Relaxed structures: GaSb

One point defect at a time was put into GaSb: Ga vacancy; Sb vacancy. The perfect cell has 32 atoms. Its lattice was held, and the atoms relaxed.

A neutral Sb vacancy in GaSb (F-43m), 32-atom cell, relaxed in PBEsol (VASP):
{"group": "I-42m", "cell": {"a": 12.223, "c": 12.223}, "sites": [["Ga", "8i", 0.0819, 0.0819, 0.1277], ["Ga", "8i", 0.1353, 0.1353, 0.6174], ["Ga", "16j", 0.1246, 0.3679, 0.8753], ["Sb", "2b", 0, 0, 0.5], ["Sb", "4c", 0, 0.5, 0], ["Sb", "8i", 0.2274, 0.7726, 0.9926], ["Sb", "16j", 0.0009, 0.2467, 0.2545]]}
